Relaxed structures: GaSb

Films of GaSb with (110) faces were cut to different thicknesses. Each has the bulk's composition, and bare surfaces. The in-plane lattice was held at the bulk's, and all atoms relaxed.

The (110) surface of GaSb (F-43m), 6.5 Å film, relaxed in r2SCAN (VASP):
6
Lattice="6.1332 0 0 0 4.3368 0 0 0 17.3212" pbc="T T F"
Sb 1.496 0 6.233
Ga 2.837 2.168 6.915
Ga 0.297 0 8.661
Sb 4.837 2.168 8.661
Ga 2.837 2.168 10.406
Sb 1.496 0 11.088

The (110) surface of GaSb (F-43m), 8.6 Å film, relaxed in r2SCAN (VASP):
8
Lattice="6.1332 0 0 0 4.3368 0 0 0 19.4819" pbc="T T F"
Sb 1.497 0 6.194
Ga 2.77 2.168 7.002
Ga 0.174 0 8.525
Sb 4.759 2.168 8.724
Sb 1.692 0 10.758
Ga 3.24 2.168 10.957
Ga 5.837 0 12.48
Sb 4.564 2.168 13.288

The (110) surface of GaSb (F-43m), 10.8 Å film, relaxed in r2SCAN (VASP):
10
Lattice="6.1332 0 0 0 4.3368 0 0 0 21.6425" pbc="T T F"
Sb 1.447 0 6.224
Ga 2.734 2.168 6.985
Ga 0.161 0 8.578
Sb 4.749 2.168 8.664
Sb 1.635 0 10.821
Ga 3.183 2.168 10.821
Sb 4.749 2.168 12.979
Ga 0.161 0 13.064
Ga 2.734 2.168 14.658
Sb 1.447 0 15.419

The (110) surface of GaSb (F-43m), 13.0 Å film, relaxed in r2SCAN (VASP):
12
Lattice="6.1332 0 0 0 4.3368 0 0 0 23.8031" pbc="T T F"
Sb 1.439 0 6.2
Ga 2.72 2.168 6.984
Ga 0.133 0 8.541
Sb 4.722 2.168 8.687
Sb 1.623 0 10.768
Ga 3.163 2.168 10.863
Ga 0.096 0 12.94
Sb 4.689 2.168 13.035
Sb 1.656 0 15.116
Ga 3.199 2.168 15.262
Ga 5.787 0 16.819
Sb 4.506 2.168 17.603
